Relaxed structures: PbSe

In PbSe, one Pb atom in 16 was replaced by Au or Bi. All runs used one cell of 32 atoms, in which the atoms and the lattice relaxed.

Au substituting for Pb in PbSe (Fm-3m), 1 in 16, spin-polarized, relaxed in PBE (Quantum ESPRESSO):
{"group": "Im-3m", "cell": {"a": 12.337}, "sites": [["Au", "2a", 0, 0, 0], ["Pb", "6b", 0, 0, 0.5], ["Pb", "24h", 0, 0.2487, 0.2487], ["Se", "8c", 0.25, 0.25, 0.25], ["Se", "12d", 0, 0.25, 0.5], ["Se", "12e", 0, 0, 0.2375]]}

Bi substituting for Pb in PbSe (Fm-3m), 1 in 16, relaxed in PBE (Quantum ESPRESSO):
{"group": "Im-3m", "cell": {"a": 12.412}, "sites": [["Bi", "2a", 0, 0, 0], ["Pb", "6b", 0, 0, 0.5], ["Pb", "24h", 0, 0.2506, 0.2506], ["Se", "8c", 0.25, 0.25, 0.25], ["Se", "12d", 0, 0.25, 0.5], ["Se", "12e", 0, 0, 0.2444]]}
